SrCaBr3Cl (R3m)

SrCaBr3Cl was derived from SrCaCl4 (R-3m; itself made from CaF2 by substitution) by replacing 75% of the Cl by Br in an ordered pattern.

How was it computed?
We optimised the atoms and lattice with plane-wave PBE in Quantum ESPRESSO, keeping the symmetry. We then ran the hybrid HSE06@PBE (GPAW) on the result. For comparison we relaxed it with the machine-learned potential MACE-MPA-0.

Computing times, on virtual CPUs of a shared server
Method | k-points | One run
PBE (Quantum ESPRESSO) | 6×6×6 | 3.1 min on 2 CPUs
SCAN (VASP) | 6×6×6 | not given
HSE06@PBE (GPAW) | 3×3×3 | not given
MACE-MPA-0 | n/a | under 1 s on 1 CPU
One run is the wall time to compute the 6-atom cell from scratch, at fixed geometry with those k-points, plus any analysis of its bands, orbitals and charges, which differs between methods.

A machine-learned potential finds that this structure, once disturbed, distorts and gains at least 34 meV per atom. The HSE06@PBE k-mesh misses a band edge, which was reached by a step of 0.25 eV along the PBE bands. The formation energy's elemental references include the Br2 molecule.

Where are the atoms?
The crystal is trigonal (R3m). Its primitive cell in extended XYZ format, in Å:
6
Lattice="2.5589 4.4322 0 -2.5589 4.4322 0 0 -2.9548 8.2879" pbc="T T T"
Br 0 0 2.994
Br 0 2.955 7.389
Br 0 5.91 5.243
Cl 0 2.955 0.996
Ca 0 0 0.035
Sr 0 2.955 4.061

Sr has 7 Br at 3.14 to 3.33 and 1 Cl at 3.06 Å; Ca has 5 Br at 2.96 to 3.10 and 3 Cl at 3.11 Å.

What does the calculation predict?
Property | Method and value
Band gap (eV) | PBE gives 4.30, HSE06@PBE gives 5.41
Formation energy (eV/atom) | PBE gives −2.216, MACE-MPA-0 gives −2.284
Volume per atom (Å³) | PBE gives 31.33, MACE-MPA-0 gives 31.23

In PBE the gap is indirect; the valence edge is mainly Br p and Cl p.

What is known of its stability?
At 0 K, MACE-MPA-0 finds almost no stiffness against one strain.